Relaxed structures: Y2Ag2MgGa2

The Mg and Ga atoms of Y2Ag2MgGa2 were arranged in different patterns on the sites that they share. All patterns used one cell of 14 atoms with 6 of these sites, and the atoms and the lattice relaxed.

Y2Ag2MgGa2 (P-1), C2/m order, relaxed in r2SCAN:
{"group": "P-1", "cell": {"a": 4.553, "b": 5.621, "c": 6.631, "alpha": 105.8, "beta": 90.03, "gamma": 113.85}, "sites": [["Ag", "2i", 0.3498, 0.6998, 0.7572], ["Ga", "2i", 0.0985, 0.1961, 0.4295], ["Mg", "1a", 0, 0, 0], ["Y", "2i", 0.3481, 0.6961, 0.2501]]}

Y2Ag2MgGa2 (P-1), C2/m order, relaxed in PBEsol:
{"group": "P-1", "cell": {"a": 4.515, "b": 5.567, "c": 6.561, "alpha": 105.86, "beta": 90.03, "gamma": 113.9}, "sites": [["Ag", "2i", 0.3495, 0.6992, 0.7573], ["Ga", "2i", 0.1012, 0.2016, 0.4327], ["Mg", "1a", 0, 0, 0], ["Y", "2i", 0.3487, 0.6975, 0.2484]]}

Y2Ag2MgGa2 (P-1), P-1 order, relaxed in PBEsol:
{"group": "P-1", "cell": {"a": 5.621, "b": 7.032, "c": 8.161, "alpha": 113.48, "beta": 96.67, "gamma": 100.22}, "sites": [["Ag", "2i", 0.1454, 0.4238, 0.2225], ["Ag", "2i", 0.3539, 0.0653, 0.3038], ["Ga", "1a", 0, 0, 0], ["Ga", "1h", 0.5, 0.5, 0.5], ["Ga", "2i", 0.4353, 0.2467, 0.6789], ["Mg", "2i", 0.0397, 0.2841, 0.8489], ["Y", "2i", 0.0953, 0.7954, 0.567], ["Y", "2i", 0.4259, 0.7252, 0.9365]]}

Y2Ag2MgGa2 (P1), Cm order, relaxed in r2SCAN:
14
Lattice="5.239 -2.2073 -0.0201 2.3468 2.2079 6.3182 -2.8921 -4.4137 6.3373" pbc="T T T"
Mg 5.158 -2.208 2.708
Ga 2.507 -2.206 3.587
Ag 1.483 -4.414 4.915
Ag 1.483 0 4.915
Y 4.52 0 4.94
Y -0.719 -2.207 4.96
Ga 2.314 -2.207 6.286
Y 0.128 -4.412 7.729
Ag 3.211 -4.414 7.72
Y 5.367 -2.205 7.71
Ag 3.211 0.001 7.721
Mg 2.266 -2.207 9.045
Ga -0.385 -2.205 9.925
Ga 4.661 -4.414 12.604

Y2Ag2MgGa2 (P1), Cm order, relaxed in PBEsol:
14
Lattice="5.1723 -2.1919 -0.0273 2.3081 2.1927 6.269 -2.8645 -4.3839 6.2957" pbc="T T T"
Mg 5.09 -2.192 2.691
Ga 2.451 -2.191 3.546
Ag 1.465 -4.384 4.9
Y -0.709 -2.192 4.924
Ag 1.465 0 4.9
Y 4.463 0 4.897
Ga 2.29 -2.192 6.238
Ag 3.154 -4.384 7.637
Y 5.279 -2.19 7.648
Ag 3.154 0.001 7.637
Y 0.106 -4.382 7.675
Mg 2.225 -2.192 8.987
Ga -0.413 -2.191 9.842
Ga 4.598 -4.384 12.507

Y2Ag2MgGa2 (P1), P1 order, relaxed in PBEsol:
14
Lattice="5.2032 -2.2179 0.102 2.4891 2.228 6.2487 -2.7147 -4.427 6.1336" pbc="T T T"
Mg 5.286 -2.233 2.857
Ga 2.677 -2.147 3.527
Ag 1.603 -4.403 4.616
Y -0.55 -2.24 4.794
Ag 1.659 -0.025 4.926
Y 4.675 0.037 4.865
Mg 2.473 -6.599 6.214
Ga 2.464 -2.269 6.223
Y 0.344 -4.35 7.606
Ag 3.344 -4.378 7.725
Y 5.457 -2.264 7.748
Ag 3.374 -0.031 7.69
Ga 2.238 -2.186 8.902
Ga -0.201 -2.267 9.691
